Relaxed structures: BaCuB2O5

One point defect at a time was put into BaCuB2O5: O vacancy (site 1 of 3); O interstitial; H interstitial. The perfect cell has 27 atoms. Its lattice was held, and the atoms relaxed.

BaCuB2O5 (C2), spin-polarized, relaxed in PBE (VASP):
{"group": "C2", "cell": {"a": 6.494, "b": 9.254, "c": 4.124, "beta": 96.69}, "sites": [["B", "4c", 0.1796, 0.6924, 0.4054], ["Ba", "2a", 0, 0.9958, 0], ["Cu", "2b", 0, 0.4083, 0.5], ["O", "2b", 0, 0.7613, 0.5], ["O", "4c", 0.1886, 0.2726, 0.7552], ["O", "4c", 0.2192, 0.5489, 0.4699]]}

A neutral O vacancy (site 1 of 3) in BaCuB2O5 (C2), 27-atom cell, spin-polarized, relaxed in PBE (VASP):
{"group": "C2", "cell": {"a": 11.077, "b": 9.254, "c": 7.276, "beta": 98.04}, "sites": [["B", "4c", 0.0621, 0.8192, 0.4334], ["B", "4c", 0.072, 0.3031, 0.251], ["B", "4c", 0.2465, 0.8115, 0.9259], ["Ba", "2a", 0, 0.9984, 0], ["Ba", "4c", 0.1661, 0.5061, 0.6716], ["Cu", "2b", 0, 0.0972, 0.5], ["Cu", "4c", 0.157, 0.5943, 0.1759], ["O", "4c", 0.0272, 0.2236, 0.7193], ["O", "4c", 0.0802, 0.4443, 0.3059], ["O", "4c", 0.0847, 0.9548, 0.3653], ["O", "4c", 0.1355, 0.7066, 0.4026], ["O", "4c", 0.1499, 0.7359, 0.9742], ["O", "4c", 0.1648, 0.2368, 0.1628], ["O", "4c", 0.2446, 0.4569, 0.0384]]}

A neutral O interstitial in BaCuB2O5 (C2), 27-atom cell, spin-polarized, relaxed in PBE (VASP):
28
Lattice="3.7176 4.6272 -4.1051 3.7176 -4.6272 -4.1051 -6.0229 0 -4.0821" pbc="T T T"
O 2.986 0.441 -10.398
O -1.131 -2.134 -9.482
O 4.204 0.228 -8.213
Ba 1.198 0.138 -8.126
O 2.888 -1.979 -7.435
O -0.207 2.493 -6.918
B 2.021 -2.828 -6.753
Cu 4.213 -0.84 -6.664
B -1.29 1.799 -6.429
B 5.102 1.752 -6.368
O 0.779 -2.23 -6.343
O -1.121 0.448 -6.262
Cu -2.527 -0.832 -6.144
O -2.528 2.449 -6.147
O -3.933 0.448 -6.026
O 5.418 0.441 -6.025
O 3.908 2.399 -5.975
B -0.414 -2.876 -5.948
B -3.765 1.799 -5.863
O 2.411 0.501 -5.784
Cu 0.473 3.786 -5.654
B 2.667 1.8 -5.566
O -1.358 -2.145 -5.288
O 1.798 2.646 -4.884
Ba 3.489 -4.491 -4.191
Ba 0.486 -0.253 -4.106
O 2.33 -2.144 -2.921
O -1.439 0.502 -2.43

A neutral H interstitial in BaCuB2O5 (C2), 27-atom cell, spin-polarized, relaxed in PBE (VASP):
28
Lattice="3.7176 4.6272 -4.1051 3.7176 -4.6272 -4.1051 -6.0229 0 -4.0821" pbc="T T T"
O 2.886 0.499 -9.942
O -0.851 -2.143 -9.221
H 1.575 2.44 -8.567
Ba 0.948 -0.371 -8.213
O -0.308 2.549 -7.304
O 2.8 -2.128 -7.16
Cu -2.575 -0.766 -6.884
B -1.265 1.741 -6.759
O -1.08 0.387 -6.637
B 5.208 1.723 -6.611
B 1.908 -2.876 -6.451
O 5.453 0.41 -6.302
O -2.465 2.353 -6.266
O -4.006 0.449 -6.176
O 4.031 2.387 -6.164
Cu 3.977 -0.861 -6.107
O 2.535 0.455 -6.072
Cu 0.688 3.762 -6.063
O 0.695 -2.235 -6.015
B -3.7 1.736 -5.867
B 2.805 1.769 -5.774
B -0.476 -2.863 -5.566
O 1.891 2.508 -5.075
O -1.246 -1.967 -4.787
Ba 0.423 0.202 -4.177
Ba -5.95 -0.05 -4.125
O 2.401 -2.242 -3.283
O -1.58 0.434 -2.117
